Relaxed structures: MgLaPd4In2

Films of MgLaPd4In2 with (11-20) faces were cut to different thicknesses. Each has the bulk's composition, and bare surfaces. Indices refer to the conventional cell of the ordered crystal (R-3m). The in-plane lattice was held at the bulk's, and all atoms relaxed.

The (11-20) surface of MgLaPd4In2 (R-3m), 4.5 Å film, relaxed in r2SCAN:
16
Lattice="9.1051 0.0434 0 -2.3117 7.5379 0 0 0 15.2674" pbc="T T F"
La -1.156 3.769 6.104
Mg 4.553 0.022 6.43
In 1.802 1.941 6.623
In 4.992 5.64 6.623
Pd 4.542 2.891 6.712
Pd 2.252 4.69 6.712
Pd 7.963 0.839 6.791
Pd -1.169 6.743 6.791
Pd -0.013 2.974 8.477
Pd 6.807 4.608 8.477
Pd 3.407 0.921 8.555
In 6.147 1.871 8.644
In 0.646 5.71 8.644
Pd 3.386 6.66 8.555
Mg 3.397 3.791 8.837
La 0 0 9.163

The (11-20) surface of MgLaPd4In2 (R-3m), 4.5 Å film, relaxed in PBEsol:
16
Lattice="8.897 -0.0145 0 -2.3067 7.5216 0 0 0 15.2674" pbc="T T F"
La -1.153 3.761 6.127
Mg 4.449 -0.007 6.403
In 1.731 1.905 6.601
In 4.86 5.602 6.601
Pd 4.434 2.869 6.725
Pd 2.156 4.638 6.725
Pd 7.774 0.804 6.774
Pd -1.184 6.703 6.774
Pd 3.309 0.877 8.543
Pd -0.03 2.942 8.494
Pd 6.621 4.565 8.494
Pd 3.281 6.63 8.543
In 6.013 1.842 8.666
In 0.577 5.665 8.666
Mg 3.295 3.754 8.864
La 0 0 9.14

The (11-20) surface of MgLaPd4In2 (R-3m), 6.8 Å film, relaxed in r2SCAN:
24
Lattice="9.1051 0.0434 0 -2.3117 7.5379 0 0 0 17.5348" pbc="T T F"
In 2.067 1.967 6.425
In 4.726 5.614 6.425
Mg 4.553 0.022 6.478
Pd 7.107 0.811 6.611
Pd 4.689 2.875 6.647
La -1.156 3.769 6.618
Pd 2.104 4.706 6.647
Pd -0.313 6.77 6.611
La 0 0 8.767
Pd 3.29 0.989 8.767
In 6.006 1.883 8.767
Pd 0.846 2.923 8.767
Mg 3.397 3.791 8.767
Pd 5.947 4.658 8.767
In 0.787 5.698 8.767
Pd 3.504 6.592 8.767
Pd 7.107 0.811 10.924
Pd 4.689 2.875 10.888
La -1.156 3.769 10.917
Pd 2.104 4.706 10.888
Pd -0.313 6.77 10.924
Mg 4.553 0.022 11.057
In 2.067 1.967 11.11
In 4.726 5.614 11.11

The (11-20) surface of MgLaPd4In2 (R-3m), 6.8 Å film, relaxed in PBEsol:
24
Lattice="8.897 -0.0145 0 -2.3067 7.5216 0 0 0 17.5348" pbc="T T F"
In 1.962 1.935 6.436
In 4.628 5.572 6.436
Mg 4.449 -0.007 6.481
Pd 7.038 0.777 6.607
La -1.153 3.761 6.576
Pd -0.448 6.73 6.607
Pd 4.597 2.838 6.665
Pd 1.994 4.669 6.665
La 0 0 8.767
Pd 3.185 0.959 8.767
In 5.903 1.823 8.767
Pd 0.759 2.917 8.767
Mg 3.295 3.754 8.767
Pd 5.832 4.59 8.767
In 0.687 5.684 8.767
Pd 3.406 6.548 8.767
Pd 7.038 0.777 10.927
Pd 4.597 2.838 10.87
Pd 1.994 4.669 10.87
Pd -0.448 6.73 10.927
La -1.153 3.761 10.959
Mg 4.449 -0.007 11.054
In 1.962 1.935 11.099
In 4.628 5.572 11.099

The (11-20) surface of MgLaPd4In2 (R-3m), 9.1 Å film, relaxed in r2SCAN:
32
Lattice="9.1051 0.0434 0 -2.3117 7.5379 0 0 0 19.8022" pbc="T T F"
In 2.09 1.997 6.364
In 4.704 5.584 6.364
Mg 4.553 0.022 6.507
Pd 7.11 0.8 6.596
La -1.156 3.769 6.587
Pd -0.317 6.781 6.596
Pd 4.698 2.868 6.667
Pd 2.095 4.713 6.667
La 0 0 8.681
Pd 0.873 2.96 8.694
Pd 5.92 4.621 8.694
Pd 3.28 1.008 8.762
In 6.012 1.858 8.803
Mg 3.397 3.791 8.825
In 0.781 5.723 8.803
Pd 3.513 6.573 8.762
Mg 4.553 0.022 10.977
In 1.937 1.954 10.999
Pd 4.669 2.804 11.04
Pd 2.125 4.777 11.04
In 4.856 5.627 10.999
Pd 7.076 0.852 11.108
La -1.156 3.769 11.122
Pd -0.282 6.729 11.108
Pd 3.251 0.944 13.135
Pd 3.542 6.637 13.135
La 0 0 13.215
Pd 0.839 3.012 13.206
Pd 5.955 4.569 13.206
Mg 3.397 3.791 13.295
In 5.859 1.815 13.439
In 0.934 5.766 13.439

The (11-20) surface of MgLaPd4In2 (R-3m), 9.1 Å film, relaxed in PBEsol:
32
Lattice="8.897 -0.0145 0 -2.3067 7.5216 0 0 0 19.8022" pbc="T T F"
In 1.973 1.961 6.374
In 4.618 5.546 6.374
Mg 4.449 -0.007 6.509
Pd 7.028 0.768 6.603
La -1.153 3.761 6.551
Pd -0.438 6.739 6.603
Pd 4.583 2.839 6.687
Pd 2.007 4.668 6.687
La 0 0 8.704
Pd 0.782 2.943 8.707
Pd 5.808 4.564 8.707
Pd 3.15 0.974 8.756
In 5.89 1.811 8.798
Mg 3.295 3.754 8.846
In 0.7 5.696 8.798
Pd 3.441 6.533 8.756
Mg 4.449 -0.007 10.957
In 1.853 1.935 11.004
Pd 4.594 2.772 11.047
Pd 1.996 4.735 11.047
In 4.737 5.572 11.004
Pd 6.962 0.803 11.095
La -1.153 3.761 11.098
Pd -0.371 6.704 11.095
Pd 3.16 0.907 13.116
Pd 3.43 6.6 13.116
Pd 0.716 2.978 13.199
Pd 5.875 4.529 13.199
La 0 0 13.251
Mg 3.295 3.754 13.294
In 5.771 1.785 13.428
In 0.819 5.722 13.428

The (11-20) surface of MgLaPd4In2 (R-3m), 11.3 Å film, relaxed in r2SCAN:
40
Lattice="9.1051 0.0434 0 -2.3117 7.5379 0 0 0 22.0697" pbc="T T F"
In 2.064 1.986 6.396
In 4.729 5.595 6.396
Mg 4.553 0.022 6.541
Pd 7.126 0.807 6.576
La -1.156 3.769 6.588
Pd -0.333 6.774 6.576
Pd 4.668 2.869 6.666
Pd 2.125 4.713 6.666
La 0 0 8.68
Pd 0.868 2.985 8.708
Pd 5.926 4.596 8.708
Pd 3.263 1.009 8.802
In 5.993 1.842 8.769
Mg 3.397 3.791 8.839
In 0.801 5.739 8.769
Pd 3.53 6.573 8.802
Mg 4.553 0.022 11.035
Pd 7.052 0.796 11.035
In 1.921 1.973 11.035
Pd 4.688 2.804 11.035
La -1.156 3.769 11.035
Pd 2.105 4.777 11.035
In 4.872 5.608 11.035
Pd -0.258 6.785 11.035
Mg 3.397 3.791 13.23
Pd 3.263 1.009 13.268
In 5.993 1.842 13.301
In 0.801 5.739 13.301
Pd 3.53 6.573 13.268
La 0 0 13.389
Pd 0.868 2.985 13.362
Pd 5.926 4.596 13.362
Pd 4.668 2.869 15.404
Pd 2.125 4.713 15.404
Mg 4.553 0.022 15.529
Pd 7.126 0.807 15.493
La -1.156 3.769 15.482
Pd -0.333 6.774 15.493
In 2.064 1.986 15.674
In 4.729 5.595 15.674

The (11-20) surface of MgLaPd4In2 (R-3m), 11.3 Å film, relaxed in PBEsol:
40
Lattice="8.897 -0.0145 0 -2.3067 7.5216 0 0 0 22.0697" pbc="T T F"
In 1.96 1.95 6.41
In 4.631 5.557 6.41
Mg 4.449 -0.007 6.537
La -1.153 3.761 6.546
Pd 7.045 0.77 6.593
Pd -0.455 6.737 6.593
Pd 4.566 2.842 6.684
Pd 2.025 4.665 6.684
La 0 0 8.711
Pd 0.78 2.962 8.721
Pd 5.811 4.545 8.721
Pd 3.146 0.972 8.8
In 5.88 1.8 8.769
In 0.71 5.707 8.769
Pd 3.444 6.535 8.8
Mg 3.295 3.754 8.853
Mg 4.449 -0.007 11.035
Pd 6.932 0.756 11.035
In 1.849 1.95 11.035
Pd 4.618 2.77 11.035
La -1.153 3.761 11.035
Pd 1.973 4.738 11.035
In 4.741 5.557 11.035
Pd -0.341 6.751 11.035
Mg 3.295 3.754 13.216
Pd 3.146 0.972 13.269
In 5.88 1.8 13.301
Pd 0.78 2.962 13.348
Pd 5.811 4.545 13.348
In 0.71 5.707 13.301
Pd 3.444 6.535 13.269
La 0 0 13.359
Pd 4.566 2.842 15.386
Pd 2.025 4.665 15.386
Mg 4.449 -0.007 15.533
Pd 7.045 0.77 15.476
La -1.153 3.761 15.524
Pd -0.455 6.737 15.476
In 1.96 1.95 15.66
In 4.631 5.557 15.66
